FePd2Al3 (P4/mmm)

This crystal was modelled from FeIr2Al3 (P4/mmm) by replacing Ir by Pd.

PBEsol: plane-wave DFT (VASP), gave the structure
MACE-MPA-0: machine-learned potential, relaxed for itself
r2SCAN: meta-GGA DFT (VASP), relaxed for itself
MS0: meta-GGA DFT (VASP), relaxed for itself

Computing times, on virtual CPUs of a shared Intel Xeon server
Method | k-points | One run
PBEsol (VASP) | 13×13×5 | 62 s on 1 CPU
r2SCAN (VASP) | 13×13×5 | 68 s on 2 CPUs
MS0 (VASP) | 13×13×5 | 91 s on 2 CPUs
MACE-MPA-0 | n/a | under 1 s on 1 CPU
One run is the wall time to compute the 6-atom cell from scratch, at fixed geometry with those k-points, plus any analysis of its bands, orbitals and charges, which differs between methods.

The properties listed below are for a state with no moment on Fe. MS0 is the first meta-GGA “made simple”. The density of states is a broadened average over interpolated bands, and can be 20% or more from the value at the Fermi level itself. A review of the runs doubts the density of states from MS0 (VASP), as the average over energy may be far from the value at the Fermi level itself, and can even change the other way.

The crystal is tetragonal (P4/mmm). Its primitive cell in JSON:
{"lattice_angstrom": [[2.8931, 0.0, 0.0], [0.0, 2.8931, 0.0], [0.0, 0.0, 9.4398]], "species": ["Al", "Al", "Al", "Fe", "Pd", "Pd"], "fractional": [[0.5, 0.5, 0.5], [0.5, 0.5, 0.1435], [0.5, 0.5, 0.8565], [0.0, 0.0, 0.0], [0.0, 0.0, 0.3224], [0.0, 0.0, 0.6776]]}

Property | PBEsol | MACE-MPA-0 | r2SCAN | MS0
Formation energy (eV/atom) | −0.731 | −0.711 | −0.657 | −0.823
Volume per atom (Å³) | 13.17 | 13.37 | 13.25 | 13.14
Bulk modulus (GPa) | 178 | 168 | 180 | n/a
Density of states at E_F (states/eV per atom) | 0.48 | n/a | 0.42 | 0.27
Shear modulus (GPa) | 76 | 72 | 75 | n/a
Debye temperature from elasticity (K) | 452 | 441 | 451 | n/a

It has no band gap in PBEsol, and the states at the Fermi level are mainly Fe d and Pd d. The hybrid HSE06 in the program VASP has no result, as it failed a test of convergence. RPA@r2SCAN in the program VASP has no result, as it didn't converge within the allowed steps.

At 0 K, PBEsol finds no imaginary vibration at the zone centre.